Relaxed structures: NbW3Te8

In NbW3Te8, every Te atom was replaced by S or Se. Each began in the structure of NbW3Te8, and the atoms and the lattice relaxed within its symmetry.

NbW3S8 (Pm), unstable to distortion according to a learned potential, relaxed in rev-vdW-DF2 (VASP):
{"group": "Pm", "cell": {"a": 5.76, "b": 3.231, "c": 11.959, "beta": 96.27}, "sites": [["Nb", "1b", 0.0357, 0.5, 0.5107], ["S", "1a", 0.1998, 0, 0.6515], ["S", "1a", 0.3587, 0, 0.1173], ["S", "1a", 0.6337, 0, 0.8625], ["S", "1a", 0.7953, 0, 0.3896], ["S", "1b", 0.1466, 0.5, 0.8971], ["S", "1b", 0.308, 0.5, 0.3657], ["S", "1b", 0.688, 0.5, 0.6245], ["S", "1b", 0.8713, 0.5, 0.1519], ["W", "1a", 0.4579, 0, 0.5054], ["W", "1a", 0.952, 0, 0.013], ["W", "1b", 0.553, 0.5, 0.0013]]}

NbW3Se8 (Pm), relaxed in rev-vdW-DF2 (VASP):
{"group": "Pm", "cell": {"a": 6.017, "b": 3.317, "c": 12.731, "beta": 95.01}, "sites": [["Nb", "1b", 0.0488, 0.5, 0.5123], ["Se", "1a", 0.1935, 0, 0.6573], ["Se", "1a", 0.3517, 0, 0.1157], ["Se", "1a", 0.6455, 0, 0.8585], ["Se", "1a", 0.794, 0, 0.3934], ["Se", "1b", 0.1574, 0.5, 0.8989], ["Se", "1b", 0.3101, 0.5, 0.3604], ["Se", "1b", 0.6858, 0.5, 0.62], ["Se", "1b", 0.8634, 0.5, 0.1559], ["W", "1a", 0.4408, 0, 0.5038], ["W", "1a", 0.9445, 0, 0.0141], ["W", "1b", 0.5645, 0.5, 0.0002]]}
